Relaxed structures: MnCo2Sn

Superlattices of MnCo2Sn and TiCo2Sn were built with (001) interfaces. Each has n planes of Mn and then n of Ti, and n was varied. Each stands free: its atoms and lattice relaxed, so the two kinds of layer share one in-plane lattice. The two pure crystals are given unstrained, in the same structure.

MnCo2Sn (Fm-3m), spin-polarized, relaxed in PBEsol (our DFT code):
{"group": "Fm-3m", "cell": {"a": 5.901}, "sites": [["Co", "8c", 0.25, 0.25, 0.25], ["Mn", "4a", 0, 0, 0], ["Sn", "4b", 0, 0, 0.5]]}

MnCo2Sn (Fm-3m), spin-polarized, relaxed in SOGGA (VASP):
{"group": "Fm-3m", "cell": {"a": 5.884}, "sites": [["Co", "8c", 0.25, 0.25, 0.25], ["Mn", "4a", 0, 0, 0], ["Sn", "4b", 0, 0, 0.5]]}

TiMnCo4Sn2 (P4/mmm), 1 + 1 superlattice, spin-polarized, relaxed in SOGGA (VASP):
{"group": "P4/mmm", "cell": {"a": 4.21, "c": 5.919}, "sites": [["Co", "4i", 0, 0.5, 0.2498], ["Mn", "1d", 0.5, 0.5, 0.5], ["Sn", "1b", 0, 0, 0.5], ["Sn", "1c", 0.5, 0.5, 0], ["Ti", "1a", 0, 0, 0]]}

TiMnCo4Sn2 (P4/mmm), 1 + 1 superlattice, spin-polarized, relaxed in r2SCAN (our DFT code):
{"group": "P4/mmm", "cell": {"a": 4.256, "c": 5.988}, "sites": [["Co", "4i", 0, 0.5, 0.2486], ["Mn", "1d", 0.5, 0.5, 0.5], ["Sn", "1b", 0, 0, 0.5], ["Sn", "1c", 0.5, 0.5, 0], ["Ti", "1a", 0, 0, 0]]}

TiMnCo4Sn2 (P4/nmm), 2 + 2 superlattice, spin-polarized, relaxed in SOGGA (VASP):
{"group": "P4/nmm", "origin": 2, "cell": {"a": 4.205, "c": 11.862}, "sites": [["Co", "2a", 0.25, 0.75, 0], ["Co", "2b", 0.25, 0.75, 0.5], ["Co", "4f", 0.25, 0.75, 0.2488], ["Mn", "2c", 0.25, 0.25, 0.8761], ["Sn", "2c", 0.25, 0.25, 0.1214], ["Sn", "2c", 0.25, 0.25, 0.6271], ["Ti", "2c", 0.25, 0.25, 0.3724]]}

TiMnCo4Sn2 (P4/nmm), 2 + 2 superlattice, spin-polarized, relaxed in r2SCAN (our DFT code):
{"group": "P4/nmm", "origin": 2, "cell": {"a": 4.249, "c": 12.011}, "sites": [["Co", "2a", 0.25, 0.75, 0], ["Co", "2b", 0.25, 0.75, 0.5], ["Co", "4f", 0.25, 0.75, 0.2498], ["Mn", "2c", 0.25, 0.25, 0.876], ["Sn", "2c", 0.25, 0.25, 0.1209], ["Sn", "2c", 0.25, 0.25, 0.6267], ["Ti", "2c", 0.25, 0.25, 0.372]]}

TiCo2Sn (Fm-3m), spin-polarized, relaxed in PBEsol (our DFT code):
{"group": "Fm-3m", "cell": {"a": 6.006}, "sites": [["Co", "8c", 0.25, 0.25, 0.25], ["Sn", "4b", 0, 0, 0.5], ["Ti", "4a", 0, 0, 0]]}

TiCo2Sn (Fm-3m), spin-polarized, relaxed in SOGGA (VASP):
{"group": "Fm-3m", "cell": {"a": 5.99}, "sites": [["Co", "8c", 0.25, 0.25, 0.25], ["Sn", "4b", 0, 0, 0.5], ["Ti", "4a", 0, 0, 0]]}
